Relaxed structures: TaMoC2

In TaMoC2, one C atom in 24 was replaced by N or O. All runs used one cell of 48 atoms, in which the atoms and the lattice relaxed.

TaMoC2 (P-6m2), relaxed in r2SCAN+rVV10:
{"group": "P-6m2", "cell": {"a": 2.967, "c": 5.685}, "sites": [["C", "2i", "2/3", "1/3", 0.2403], ["Mo", "1a", 0, 0, 0], ["Ta", "1b", 0, 0, 0.5]]}

N substituting for C in TaMoC2 (P-6m2), 1 in 24, relaxed in r2SCAN:
{"group": "R3", "cell": {"a": 10.288, "c": 17.067}, "sites": [["C", "3a", 0, 0, 0.0864], ["C", "3a", 0, 0, 0.2468], ["C", "3a", 0, 0, 0.42], ["C", "3a", 0, 0, 0.5807], ["C", "3a", 0, 0, 0.9132], ["C", "9b", 0.0004, 0.5008, 0.5797], ["C", "9b", 0.0007, 0.5001, 0.42], ["C", "9b", 0.1658, 0.8323, 0.5799], ["C", "9b", 0.1665, 0.833, 0.247], ["C", "9b", 0.1666, 0.3334, 0.0867], ["C", "9b", 0.1668, 0.334, 0.42], ["Mo", "9b", 0.0001, 0.8331, 0.5001], ["Mo", "9b", 0.0001, 0.8337, 0.8336], ["Mo", "9b", 0.0003, 0.3335, 0.5001], ["Mo", "9b", 0.1666, 0.6668, 0.8333], ["N", "3a", 0, 0, 0.7515], ["Ta", "9b", 0, 0.3335, 0.3334], ["Ta", "9b", 0, 0.8329, 0], ["Ta", "9b", 0.0002, 0.8333, 0.3335], ["Ta", "9b", 0.1667, 0.6669, 0.3332]]}

N substituting for C in TaMoC2 (P-6m2), 1 in 24, relaxed in PBE:
{"group": "R3", "cell": {"a": 10.31, "c": 17.132}, "sites": [["C", "3a", 0, 0, 0.2465], ["C", "3a", 0, 0, 0.4199], ["C", "3a", 0, 0, 0.58], ["C", "3a", 0, 0, 0.7535], ["C", "3a", 0, 0, 0.9138], ["C", "9b", 0.0003, 0.5007, 0.913], ["C", "9b", 0.0006, 0.5001, 0.7535], ["C", "9b", 0.1658, 0.8323, 0.9132], ["C", "9b", 0.1665, 0.833, 0.5802], ["C", "9b", 0.1666, 0.3333, 0.4201], ["C", "9b", 0.1668, 0.3339, 0.7535], ["Mo", "9b", 0, 0.8331, 0.8334], ["Mo", "9b", 0.0001, 0.8337, 0.1669], ["Mo", "9b", 0.0003, 0.3335, 0.8334], ["Mo", "9b", 0.1665, 0.6668, 0.1667], ["N", "3a", 0, 0, 0.0851], ["Ta", "9b", 0, 0.833, 0.3333], ["Ta", "9b", 0.0001, 0.8333, 0.6668], ["Ta", "9b", 0.0001, 0.3334, 0.0001], ["Ta", "9b", 0.1666, 0.6669, 0.6665]]}

N substituting for C in TaMoC2 (P-6m2), 1 in 24, relaxed in r2SCAN+rVV10:
{"group": "R3", "cell": {"a": 10.266, "c": 17.051}, "sites": [["C", "3a", 0, 0, 0.0864], ["C", "3a", 0, 0, 0.2469], ["C", "3a", 0, 0, 0.42], ["C", "3a", 0, 0, 0.5807], ["C", "3a", 0, 0, 0.9132], ["C", "9b", 0.0004, 0.5007, 0.5797], ["C", "9b", 0.0007, 0.5001, 0.42], ["C", "9b", 0.1658, 0.8323, 0.5799], ["C", "9b", 0.1665, 0.833, 0.247], ["C", "9b", 0.1666, 0.3334, 0.0866], ["C", "9b", 0.1668, 0.334, 0.42], ["Mo", "9b", 0.0001, 0.8331, 0.5001], ["Mo", "9b", 0.0001, 0.8338, 0.8335], ["Mo", "9b", 0.0003, 0.3335, 0.5001], ["Mo", "9b", 0.1666, 0.6668, 0.8333], ["N", "3a", 0, 0, 0.7515], ["Ta", "9b", 0, 0.3335, 0.3334], ["Ta", "9b", 0, 0.8329, 0], ["Ta", "9b", 0.0002, 0.8333, 0.3335], ["Ta", "9b", 0.1667, 0.6669, 0.3332]]}

O substituting for C in TaMoC2 (P-6m2), 1 in 24, relaxed in r2SCAN:
{"group": "R3", "cell": {"a": 10.284, "c": 17.095}, "sites": [["C", "3a", 0, 0, 0.2458], ["C", "3a", 0, 0, 0.4198], ["C", "3a", 0, 0, 0.5802], ["C", "3a", 0, 0, 0.7534], ["C", "3a", 0, 0, 0.9147], ["C", "9b", 0.0015, 0.5008, 0.7535], ["C", "9b", 0.1647, 0.8313, 0.9133], ["C", "9b", 0.1656, 0.8323, 0.2464], ["C", "9b", 0.1662, 0.3334, 0.4201], ["C", "9b", 0.1665, 0.8331, 0.5803], ["C", "9b", 0.1674, 0.3347, 0.7534], ["Mo", "9b", 0, 0.8334, 0.5], ["Mo", "9b", 0.0003, 0.8319, 0.1679], ["Mo", "9b", 0.001, 0.334, 0.8335], ["Mo", "9b", 0.1667, 0.6669, 0.5], ["O", "3a", 0, 0, 0.0827], ["Ta", "9b", 0.0001, 0.8332, 0.6669], ["Ta", "9b", 0.0004, 0.833, 0.3335], ["Ta", "9b", 0.0005, 0.3334, 0.0003], ["Ta", "9b", 0.1648, 0.6673, 0.6653]]}

O substituting for C in TaMoC2 (P-6m2), 1 in 24, relaxed in PBE:
{"group": "R3", "cell": {"a": 10.308, "c": 17.158}, "sites": [["C", "3a", 0, 0, 0.2457], ["C", "3a", 0, 0, 0.4199], ["C", "3a", 0, 0, 0.5801], ["C", "3a", 0, 0, 0.7536], ["C", "3a", 0, 0, 0.9144], ["C", "9b", 0, 0.4994, 0.0869], ["C", "9b", 0, 0.5002, 0.2468], ["C", "9b", 0.0013, 0.5008, 0.7536], ["C", "9b", 0.1647, 0.8313, 0.9132], ["C", "9b", 0.1657, 0.8323, 0.2463], ["C", "9b", 0.1672, 0.8326, 0.7535], ["Mo", "9b", 0.0001, 0.8334, 0.5], ["Mo", "9b", 0.0003, 0.8318, 0.1679], ["Mo", "9b", 0.001, 0.334, 0.8335], ["Mo", "9b", 0.1667, 0.6669, 0.5], ["O", "3a", 0, 0, 0.083], ["Ta", "9b", 0.0004, 0.3333, 0.0003], ["Ta", "9b", 0.0004, 0.8332, 0.3335], ["Ta", "9b", 0.1647, 0.6673, 0.6653], ["Ta", "9b", 0.1667, 0.1666, 0.6669]]}

O substituting for C in TaMoC2 (P-6m2), 1 in 24, relaxed in r2SCAN+rVV10:
{"group": "R3", "cell": {"a": 10.263, "c": 17.077}, "sites": [["C", "3a", 0, 0, 0.0864], ["C", "3a", 0, 0, 0.2469], ["C", "3a", 0, 0, 0.4201], ["C", "3a", 0, 0, 0.5813], ["C", "3a", 0, 0, 0.9125], ["C", "9b", 0.0015, 0.5007, 0.4201], ["C", "9b", 0.1647, 0.8314, 0.5799], ["C", "9b", 0.1657, 0.8323, 0.9131], ["C", "9b", 0.1662, 0.3334, 0.0868], ["C", "9b", 0.1664, 0.8331, 0.247], ["C", "9b", 0.1673, 0.3347, 0.4201], ["Mo", "9b", 0, 0.8333, 0.1667], ["Mo", "9b", 0.0003, 0.832, 0.8345], ["Mo", "9b", 0.0009, 0.3339, 0.5001], ["Mo", "9b", 0.1667, 0.6669, 0.1667], ["O", "3a", 0, 0, 0.7495], ["Ta", "9b", 0.0001, 0.8333, 0.3335], ["Ta", "9b", 0.0003, 0.833, 0.0002], ["Ta", "9b", 0.0005, 0.3334, 0.667], ["Ta", "9b", 0.1649, 0.6673, 0.332]]}
